Relaxed structures: Sn2TeS2Se

In a sheet of Sn2TeS2Se, every Sn atom was replaced by Ge or Zr. Each began in the structure of Sn2TeS2Se, and the atoms and the in-plane lattice relaxed within its symmetry.

A sheet of Sn2TeS2Se, relaxed in PBEsol (VASP):
6
Lattice="6.5829 0 0 0 3.7471 0 0 0 16.4657" pbc="T T F"
Te 2.19 0 6.485
S 5.447 1.874 6.916
Sn 6.544 0 8.321
Sn 3.35 1.874 8.411
S 4.428 0 9.827
Se 1.081 1.874 9.933

A sheet of Ge2TeS2Se, relaxed in PBEsol (VASP):
6
Lattice="6.2433 0 0 0 3.4406 0 0 0 16.2649" pbc="T T F"
Te 2.051 0 6.436
S 5.116 1.72 6.9
Ge 6.196 0 8.203
Ge 3.236 1.72 8.404
S 4.232 0 9.7
Se 1.021 1.72 9.737

A sheet of Zr2TeS2Se, relaxed in PBEsol (VASP):
6
Lattice="6.4436 0 0 0 3.7134 0 0 0 16.5079" pbc="T T F"
Te 2.129 0 6.504
S 5.394 1.857 7.002
Zr 6.382 0 8.412
Zr 3.278 1.857 8.437
S 4.268 0 9.818
Se 1.102 1.857 9.979

A sheet of Zr2TeS2Se, held on the lattice of Sn2TeS2Se, relaxed in PBEsol (VASP):
6
Lattice="6.5805 0 0 0 3.7492 0 0 0 16.4657" pbc="T T F"
Te 2.168 0 6.491
S 5.502 1.875 6.984
Zr 6.513 0 8.37
Zr 3.353 1.875 8.394
S 4.363 0 9.75
Se 1.133 1.875 9.902
